Relaxed structures: GeSi3O8

In GeSi3O8, every Si atom was replaced by Sn or Hf. Each began in the structure of GeSi3O8, and the atoms and the lattice relaxed within its symmetry.

GeHf3O8 (P-4m2), relaxed in PBEsol (VASP):
{"group": "P-4m2", "cell": {"a": 6.142, "c": 8.692}, "sites": [["Ge", "1a", 0, 0, 0], ["Hf", "1c", 0.5, 0.5, 0.5], ["Hf", "2g", 0, 0.5, 0.7675], ["O", "4j", 0, 0.2352, 0.8876], ["O", "4k", 0.2481, 0.5, 0.6327]]}
